Relaxed structures: Ta8Ru

Films of Ta8Ru with (110) faces were cut to different thicknesses. Each has the bulk's composition, and bare surfaces. The in-plane lattice was held at the bulk's, and all atoms relaxed.

The (110) surface of Ta8Ru (I4/mmm), 6.9 Å film, relaxed in r2SCAN:
9
Lattice="7.1401 0.01 0 -0.742 3.1594 0 0 0 17.5873" pbc="T T F"
Ta 4.504 1.058 6.53
Ta 1.894 2.112 6.53
Ta 0 0 6.621
Ta 2.216 0.52 8.794
Ru -0.371 1.58 8.794
Ta 4.182 2.649 8.794
Ta 0 0 10.966
Ta 4.504 1.058 11.057
Ta 1.894 2.112 11.057

The (110) surface of Ta8Ru (I4/mmm), 6.9 Å film, relaxed in PBEsol:
9
Lattice="7.0806 0 0 -0.7402 3.1519 0 0 0 17.5873" pbc="T T F"
Ta 4.469 1.049 6.548
Ta 1.872 2.102 6.548
Ta 0 0 6.628
Ta 2.195 0.515 8.794
Ru -0.37 1.576 8.794
Ta 4.146 2.636 8.794
Ta 0 0 10.959
Ta 4.469 1.049 11.039
Ta 1.872 2.102 11.039

The (110) surface of Ta8Ru (I4/mmm), 13.8 Å film, relaxed in r2SCAN:
18
Lattice="7.1401 0.01 0 -0.742 3.1594 0 0 0 24.4803" pbc="T T F"
Ta 4.492 1.055 6.506
Ta 1.907 2.115 6.506
Ta 0 0 6.629
Ta 2.214 0.52 8.763
Ru -0.371 1.58 8.773
Ta 4.184 2.649 8.763
Ta 0 0 11.043
Ta 4.52 1.061 11.083
Ta 1.878 2.108 11.083
Ta 2.249 0.528 13.397
Ta -0.371 1.58 13.437
Ta 4.149 2.641 13.397
Ru 0 0 15.707
Ta 4.555 1.07 15.717
Ta 1.843 2.1 15.717
Ta -0.371 1.58 17.851
Ta 2.278 0.535 17.974
Ta 4.121 2.635 17.974

The (110) surface of Ta8Ru (I4/mmm), 13.8 Å film, relaxed in PBEsol:
18
Lattice="7.0806 0 0 -0.7402 3.1519 0 0 0 24.4803" pbc="T T F"
Ta 4.46 1.047 6.553
Ta 1.88 2.104 6.553
Ta 0 0 6.655
Ta 2.195 0.515 8.79
Ru -0.37 1.576 8.794
Ta 4.146 2.636 8.79
Ta 0 0 11.052
Ta 4.485 1.053 11.09
Ta 1.856 2.099 11.09
Ta 2.226 0.523 13.39
Ta -0.37 1.576 13.428
Ta 4.114 2.629 13.39
Ru 0 0 15.686
Ta 4.516 1.06 15.69
Ta 1.825 2.091 15.69
Ta -0.37 1.576 17.825
Ta 2.25 0.529 17.927
Ta 4.09 2.623 17.927

The (110) surface of Ta8Ru (I4/mmm), 20.7 Å film, relaxed in r2SCAN:
27
Lattice="7.1401 0.01 0 -0.742 3.1594 0 0 0 31.3734" pbc="T T F"
Ta 4.495 1.056 6.475
Ta 1.903 2.114 6.475
Ta 0 0 6.593
Ta 2.214 0.52 8.733
Ru -0.371 1.58 8.745
Ta 4.185 2.65 8.733
Ta 0 0 11.02
Ta 4.519 1.061 11.05
Ta 1.879 2.108 11.05
Ta 2.256 0.53 13.37
Ta -0.371 1.58 13.427
Ta 4.142 2.64 13.37
Ru 0 0 15.687
Ta 4.559 1.071 15.687
Ta 1.839 2.099 15.687
Ta -0.371 1.58 17.946
Ta 2.256 0.53 18.003
Ta 4.142 2.64 18.003
Ta 4.519 1.061 20.323
Ta 1.879 2.108 20.323
Ta 0 0 20.354
Ta 2.214 0.52 22.641
Ru -0.371 1.58 22.628
Ta 4.185 2.65 22.641
Ta 0 0 24.78
Ta 4.495 1.056 24.898
Ta 1.903 2.114 24.898

The (110) surface of Ta8Ru (I4/mmm), 20.7 Å film, relaxed in PBEsol:
27
Lattice="7.0806 0 0 -0.7402 3.1519 0 0 0 31.3734" pbc="T T F"
Ta 4.462 1.048 6.556
Ta 1.879 2.104 6.556
Ta 0 0 6.655
Ta 2.195 0.515 8.793
Ru -0.37 1.576 8.798
Ta 4.146 2.636 8.793
Ta 0 0 11.06
Ta 4.483 1.053 11.089
Ta 1.857 2.099 11.089
Ta 2.234 0.525 13.394
Ta -0.37 1.576 13.444
Ta 4.107 2.627 13.394
Ru 0 0 15.687
Ta 4.518 1.061 15.687
Ta 1.823 2.091 15.687
Ta -0.37 1.576 17.93
Ta 2.234 0.525 17.979
Ta 4.107 2.627 17.979
Ta 0 0 20.314
Ta 4.483 1.053 20.285
Ta 1.857 2.099 20.285
Ta 2.195 0.515 22.58
Ru -0.37 1.576 22.575
Ta 4.146 2.636 22.58
Ta 0 0 24.718
Ta 4.462 1.048 24.817
Ta 1.879 2.104 24.817
